Crystal record: Sr2Cd3O5 (Cmmm)

Sr2Cd3O5 was modelled from Sr2Cu3O5 (Cmmm) by replacing Cu by Cd.

The geometry is from r2SCAN (500 eV cutoff) under symmetry constraints. Values from PBEsol, the machine-learned potential PET-OMat-S and the hybrid HSE06 follow a separate relaxation.

Computing times, on virtual CPUs of a shared AMD EPYC server
Method | k-points | One run
r2SCAN | 9×7×7 | 69 s on 1 CPU
PBEsol | 9×7×7 | 48 s on 1 CPU
r2SCAN+rVV10 | 9×7×7 | 45 s on 1 CPU
HSE06 | 9×7×7 | 45 s on 12 CPUs
PET-OMat-S | n/a | under 1 s on 1 CPU
One run is the wall time to compute the 10-atom cell from scratch, at fixed geometry with those k-points, plus any analysis of its bands, orbitals and charges, which differs between methods.

A machine-learned potential finds that this structure, once disturbed, distorts and gains at least 160 meV per atom. The density of states is a broadened average over interpolated bands, and can be 20% or more from the value at the Fermi level itself.

The crystal is orthorhombic (Cmmm). Its primitive cell in fractional coordinates:
a, b, c = 3.379, 4.406, 10.913 Å; α, β, γ = 78.35°, 90°, 90°
O 0.5 0 0
O 0.5 0.8047 0.3906
O 0.5 0.1953 0.6094
O 0.5 0.6004 0.7991
O 0.5 0.3996 0.2009
Cd 0.5 0.5 0
Cd 0.5 0.7013 0.5974
Cd 0.5 0.2987 0.4026
Sr 0 0.9005 0.1989
Sr 0 0.0995 0.8011

Property | r2SCAN | PBEsol | PET-OMat-S | HSE06
Formation energy (eV/atom) | −1.743 | −1.584 | n/a | −1.534
Volume per atom (Å³) | 15.91 | 15.66 | 16.63 | 16.04
Density of states at E_F (states/eV per atom) | 0.10 | 0.12 | n/a | n/a
Highest phonon at Γ (cm⁻¹) | 586 | 557 | 548 | n/a

It has no band gap in r2SCAN, and the states at the Fermi level are mainly O p.

At 0 K, r2SCAN finds it unstable, with imaginary vibration at the zone centre (down to 177i cm⁻¹).